Relaxed structures: In2AlP2Sb

Films of In2AlP2Sb with (010) faces were cut to different thicknesses. Each has the bulk's composition, and bare surfaces. Indices refer to the conventional cell of the ordered crystal (Imm2). On the tetragonal axes of the simpler crystal in which Al and In aren't told apart, (010) is of the type {100}. The in-plane lattice was held at the bulk's, and all atoms relaxed.

The (010) surface of In2AlP2Sb (Imm2), 4.2 Å film, relaxed in PBEsol (Quantum ESPRESSO):
12
Lattice="17.8729 0 0 0 4.19 0 0 0 15.1139" pbc="T T F"
Sb 7.999 0 4.87
Al 5.799 0 6.279
P 1.183 0 6.545
In 8.788 2.095 6.479
In 2.521 2.095 6.912
P 4.987 2.095 7.048
P 13.924 0 8.065
In 11.457 0 8.202
In 17.725 0 8.635
P 10.119 2.095 8.569
Al 14.735 2.095 8.835
Sb 16.935 2.095 10.244

The (010) surface of In2AlP2Sb (Imm2), 6.3 Å film, relaxed in PBEsol (Quantum ESPRESSO):
18
Lattice="17.8729 0 0 0 4.19 0 0 0 17.2277" pbc="T T F"
Sb 7.201 0 6.131
P 1.63 0 6.294
P 13.406 0 6.346
In 2.91 2.095 6.887
In 8.779 2.095 6.916
Al 14.449 2.095 6.896
In 0.495 0 8.614
Al 6.091 0 8.614
In 12.172 0 8.614
P 4.797 2.095 8.614
P 10.663 2.095 8.614
Sb 16.482 2.095 8.614
In 2.91 2.095 10.34
In 8.779 2.095 10.311
Al 14.449 2.095 10.332
P 1.63 0 10.933
P 13.406 0 10.881
Sb 7.201 0 11.097

The (010) surface of In2AlP2Sb (Imm2), 8.5 Å film, relaxed in PBEsol (Quantum ESPRESSO):
24
Lattice="17.8729 0 0 0 4.19 0 0 0 19.3416" pbc="T T F"
P 1.721 0 6.183
Sb 7.279 0 6.186
P 13.277 0 6.329
Al 14.318 2.095 6.882
In 2.893 2.095 6.975
In 8.713 2.095 7.225
In 0.3 0 8.295
Al 5.988 0 8.524
Sb 16.368 2.095 8.534
In 12.082 0 8.59
P 4.739 2.095 8.696
P 10.624 2.095 8.846
P 1.688 0 10.495
P 13.675 0 10.645
Sb 7.431 0 10.808
In 3.145 2.095 10.752
Al 14.924 2.095 10.818
In 9.236 2.095 11.047
In 17.649 0 12.117
In 11.83 0 12.367
Al 5.381 0 12.46
P 4.34 2.095 13.013
P 10.658 2.095 13.159
Sb 16.215 2.095 13.156
